Relaxed structures: AgCu3

Films of AgCu3 with (100) faces were cut to different thicknesses. Each has the bulk's composition, and bare surfaces. The in-plane lattice was held at the bulk's, and all atoms relaxed.

AgCu3 (P4/nmm), relaxed in PBEsol (VASP):
{"group": "P4/nmm", "origin": 2, "cell": {"a": 2.729, "c": 13.651}, "sites": [["Ag", "2c", 0.25, 0.25, 0.4205], ["Cu", "2c", 0.25, 0.25, 0.1697], ["Cu", "2c", 0.25, 0.25, 0.717], ["Cu", "2c", 0.25, 0.25, 0.9433]]}

The (100) surface of AgCu3 (P4/nmm), 4.1 Å film, relaxed in r2SCAN (VASP):
12
Lattice="2.7566 0 0 0 13.6494 0 0 0 15.7291" pbc="T T F"
Cu 1.378 0.722 6.368
Ag 1.378 8.007 6.49
Cu 1.378 11.476 6.581
Cu 1.378 3.684 6.654
Cu 0 2.066 7.865
Ag 0 5.728 7.865
Cu 0 9.876 7.865
Cu 0 13.029 7.865
Cu 1.378 3.684 9.075
Cu 1.378 11.476 9.148
Ag 1.378 8.007 9.239
Cu 1.378 0.722 9.361

The (100) surface of AgCu3 (P4/nmm), 4.1 Å film, relaxed in PBEsol (VASP):
12
Lattice="2.7293 0 0 0 13.6511 0 0 0 15.7291" pbc="T T F"
Cu 1.365 0.736 6.369
Ag 1.365 7.968 6.51
Cu 1.365 11.471 6.602
Cu 1.365 3.714 6.661
Cu 0 2.084 7.865
Ag 0 5.739 7.865
Cu 0 9.839 7.865
Cu 0 13.047 7.865
Cu 1.365 3.714 9.068
Cu 1.365 11.471 9.127
Ag 1.365 7.968 9.219
Cu 1.365 0.736 9.36

The (100) surface of AgCu3 (P4/nmm), 5.5 Å film, relaxed in r2SCAN (VASP):
16
Lattice="2.7566 0 0 0 13.6494 0 0 0 17.0937" pbc="T T F"
Cu 1.378 0.606 6.147
Cu 1.378 3.132 6.133
Ag 0 5.332 6.744
Cu 1.378 11.088 6.963
Ag 1.378 7.747 7.492
Cu 0 1.896 7.711
Cu 0 12.979 7.694
Cu 0 9.79 8.521
Cu 1.378 3.859 8.573
Cu 1.378 0.67 9.4
Cu 1.378 11.754 9.383
Ag 0 5.902 9.602
Cu 0 2.562 10.13
Ag 1.378 8.317 10.349
Cu 0 13.043 10.946
Cu 0 10.517 10.961

The (100) surface of AgCu3 (P4/nmm), 5.5 Å film, relaxed in PBEsol (VASP):
16
Lattice="2.7293 0 0 0 13.6511 0 0 0 17.0937" pbc="T T F"
Cu 1.365 0.645 6.147
Cu 1.365 3.15 6.159
Ag 0 5.328 6.771
Cu 1.365 11.097 6.956
Ag 1.365 7.705 7.531
Cu 0 1.907 7.741
Cu 0 13 7.682
Cu 0 9.769 8.497
Cu 1.365 3.882 8.597
Cu 1.365 0.651 9.412
Cu 1.365 11.744 9.352
Ag 0 5.946 9.562
Cu 0 2.554 10.138
Ag 1.365 8.323 10.323
Cu 0 10.501 10.934
Cu 0 13.006 10.946

The (100) surface of AgCu3 (P4/nmm), 6.8 Å film, relaxed in r2SCAN (VASP):
20
Lattice="2.7566 0 0 0 13.6494 0 0 0 18.4583" pbc="T T F"
Ag 1.378 8.12 6.402
Cu 1.378 0.93 6.631
Cu 1.378 3.717 6.639
Cu 1.378 11.151 6.62
Ag 0 5.794 7.547
Cu 0 12.852 7.719
Cu 0 2.338 8.03
Cu 0 9.712 7.998
Cu 1.378 0.609 9.229
Cu 1.378 4.118 9.229
Ag 1.378 7.695 9.229
Cu 1.378 11.423 9.229
Cu 0 2.338 10.428
Cu 0 9.712 10.46
Cu 0 12.852 10.739
Ag 0 5.794 10.911
Cu 1.378 0.93 11.827
Cu 1.378 3.717 11.819
Cu 1.378 11.151 11.838
Ag 1.378 8.12 12.057

The (100) surface of AgCu3 (P4/nmm), 6.8 Å film, relaxed in PBEsol (VASP):
20
Lattice="2.7293 0 0 0 13.6511 0 0 0 18.4583" pbc="T T F"
Ag 1.365 8.098 6.434
Cu 1.365 0.94 6.643
Cu 1.365 3.747 6.645
Cu 1.365 11.133 6.638
Ag 0 5.807 7.568
Cu 0 12.852 7.724
Cu 0 2.36 8.034
Cu 0 9.682 8.009
Cu 1.365 0.621 9.229
Cu 1.365 4.143 9.229
Ag 1.365 7.681 9.229
Cu 1.365 11.409 9.229
Cu 0 2.36 10.424
Cu 0 9.682 10.449
Cu 0 12.852 10.735
Ag 0 5.807 10.89
Cu 1.365 0.94 11.816
Cu 1.365 3.747 11.813
Cu 1.365 11.133 11.821
Ag 1.365 8.098 12.024

The (100) surface of AgCu3 (P4/nmm), 8.2 Å film, relaxed in r2SCAN (VASP):
24
Lattice="2.7566 0 0 0 13.6494 0 0 0 19.8228" pbc="T T F"
Cu 1.378 3.882 6.529
Ag 1.378 8.368 6.475
Cu 1.378 11.213 6.543
Cu 1.378 0.351 6.635
Ag 0 5.981 7.511
Cu 0 2.185 7.638
Cu 0 12.553 8.04
Cu 0 9.91 8.12
Cu 1.378 4.004 8.935
Cu 1.378 0.67 9.128
Ag 1.378 7.922 9.326
Cu 1.378 11.255 9.639
Cu 0 2.394 10.183
Ag 0 5.727 10.497
Cu 0 12.98 10.695
Cu 0 9.645 10.888
Cu 1.378 3.739 11.703
Cu 1.378 1.097 11.783
Cu 1.378 11.464 12.185
Ag 1.378 7.669 12.312
Cu 0 13.298 13.188
Cu 0 2.436 13.279
Ag 0 5.282 13.348
Cu 0 9.767 13.294

The (100) surface of AgCu3 (P4/nmm), 8.2 Å film, relaxed in PBEsol (VASP):
24
Lattice="2.7293 0 0 0 13.6511 0 0 0 19.8228" pbc="T T F"
Cu 1.365 3.931 6.547
Ag 1.365 8.367 6.514
Cu 1.365 11.194 6.559
Cu 1.365 0.328 6.663
Ag 0 6.012 7.537
Cu 0 2.2 7.63
Cu 0 9.898 8.146
Cu 0 12.526 8.069
Cu 1.365 4.046 8.935
Cu 1.365 0.669 9.124
Ag 1.365 7.909 9.326
Cu 1.365 11.237 9.669
Cu 0 2.414 10.153
Ag 0 5.742 10.497
Cu 0 12.982 10.698
Cu 0 9.605 10.888
Cu 1.365 3.753 11.677
Cu 1.365 1.125 11.754
Cu 1.365 11.451 12.192
Ag 1.365 7.639 12.286
Cu 0 13.324 13.16
Cu 0 2.457 13.264
Ag 0 5.284 13.309
Cu 0 9.721 13.276
